Crystal record: Sn3GeSi8 (C2)

This crystal was derived from GeSi2 (I-4m2; itself made from Si by substitution) by replacing 75% of the Ge by Sn in an ordered pattern.

Method
VASP relaxed the cell in r2SCAN, with PBE PAW potentials (Si, Ge_d, Sn_d), a 500 eV cutoff, Gaussian smearing of 0.02 eV. That geometry also served for the hybrid HSE06@PBE (GPAW). A copy was also relaxed with LDA (VASP).

Computing times, on virtual CPUs of a shared server
Method | k-points | One run
r2SCAN (VASP) | 5×5×5 | not given
r2SCAN (GPAW) | 5×5×5 | 14 min on 8 CPUs
LDA (VASP) | 5×5×5 | not given
GLLB-SC (GPAW) | 5×5×5 | 9.6 min on 2 CPUs
HSE06@PBE (GPAW) | 3×3×3 | 5.5 min on 4 CPUs
One run is the wall time to compute the 12-atom cell from scratch, at fixed geometry with those k-points, plus any analysis of its bands, orbitals and charges, which differs between methods.

In r2SCAN, the conduction edge lies off the points of symmetry and was only roughly located, which at times puts the electron mass 10% or more off.

Properties
Band gap (eV): r2SCAN gives 0.49, HSE06@PBE gives 0.83, LDA gives 0.21
Formation energy (eV/atom): r2SCAN gives 0.122, LDA gives 0.106
Volume per atom (Å³): r2SCAN gives 23.63, LDA gives 23.08
Harmonic-mean electron mass (m_e): r2SCAN gives 0.279

In r2SCAN the gap is nearly direct in this ordered cell; the valence edge is mainly Si p and Sn p; the conduction edge is mainly Si p and Si s. The tight-binding model GFN1-xTB has no result, as it failed a test of convergence.

Stability
At 0 K, the machine-learned potential PET-OMAD-S finds no imaginary vibration in a supercell of 48 atoms. In r2SCAN it is unstable against its elements.

Structure
data_Sn3GeSi8
_symmetry_space_group_name_H-M 'C2'
_symmetry_Int_Tables_number 5
_cell_length_a 5.731
_cell_length_b 17.264
_cell_length_c 5.731
_cell_angle_alpha 90
_cell_angle_beta 90.03
_cell_angle_gamma 90
loop_
_atom_site_label
_atom_site_fract_x
_atom_site_fract_y
_atom_site_fract_z
Si1 0.2618 0.2455 0.2641
Si2 0.2597 0.0773 0.7393
Si3 0.2496 0.9273 0.2439
Si4 0 0.5031 0
Si5 0 0.0012 0.5
Sn1 0 0.3373 0.5
Sn2 0 0.8346 0
Sn3 0 0.1626 0
Ge1 0 0.6611 0.5